Tetragonal Cs2KInBr4 from first principles

This crystal was modelled from K3InBr4 (I4/mmm) by replacing 66.7% of the K by Cs in an ordered pattern.

We optimised the atoms and lattice with plane-wave HSE06 in VASP, keeping the symmetry. For comparison we relaxed it with r2SCAN (VASP), the machine-learned potential PET-OMAD-S and r2SCAN-L (VASP).

Computing times, on virtual CPUs of a shared Intel Xeon server
Method | k-points | One run
HSE06 (VASP) | 2×2×2 | 4.5 min on 2 CPUs
r2SCAN (VASP) | 5×5×5 | 5.6 min on 2 CPUs
r2SCAN-L (VASP) | 5×5×5 | 3.6 min on 2 CPUs
PET-OMAD-S | n/a | under 1 s on 1 CPU
One run is the wall time to compute the 8-atom cell from scratch, at fixed geometry with those k-points, plus any analysis of its bands, orbitals and charges, which differs between methods. Semilocal runs correct the energies, forces and stresses of HSE06 (VASP) for a coarse k-mesh, and a single run's time leaves them out.

A machine-learned potential finds that this structure, once disturbed, distorts and gains at least 13 meV per atom. The formation energy's elemental references include the Br2 molecule. r2SCAN-L is an orbital-free form of r2SCAN, which takes the density's Laplacian in place of the kinetic energy density. r2SCAN-L typically makes a semiconductor's gap 0.8 eV too narrow. The HSE06 k-mesh is coarse, which can put its gap about 0.1 eV off.

The crystal is tetragonal (I4/mmm). Its primitive cell in POSCAR format:
Cs2KInBr4
1.0
-3.5309 3.5309 7.0646
3.5309 -3.5309 7.0646
3.5309 3.5309 -7.0646
K Cs Br In
1 2 4 1
Direct
0 0 0
0.75 0.25 0.5
0.25 0.75 0.5
0.5 0 0.5
0 0.5 0.5
0.2525 0.2525 0
0.7475 0.7475 0
0.5 0.5 0

Cs has 6 Br at 3.53 Å; K has 6 Br at 3.53 to 3.57 Å; In has 6 Br at 3.50 to 3.53 Å.

Property | HSE06 | r2SCAN | PET-OMAD-S | r2SCAN-L
Band gap (eV) | 3.74 | 3.22 | n/a | 3.08
Formation energy (eV/atom) | −1.622 | −1.741 | −1.539 | −1.693
Volume per atom (Å³) | 44.04 | 43.23 | 41.07 | 42.39
Bulk modulus (GPa) | 13 | 14 | 15 | n/a
Harmonic-mean electron mass (m_e) | n/a | 0.586 | n/a | 0.607
Harmonic-mean hole mass (m_e) | n/a | 0.64 | n/a | 0.67
Shear modulus (GPa) | 6 | 6 | 6 | n/a

In HSE06 the valence edge is mainly Br p and In s; the conduction edge is mainly In p.

At 0 K, PBEsol in the program VASP finds it unstable, with imaginary vibration at the zone centre (down to 49i cm⁻¹).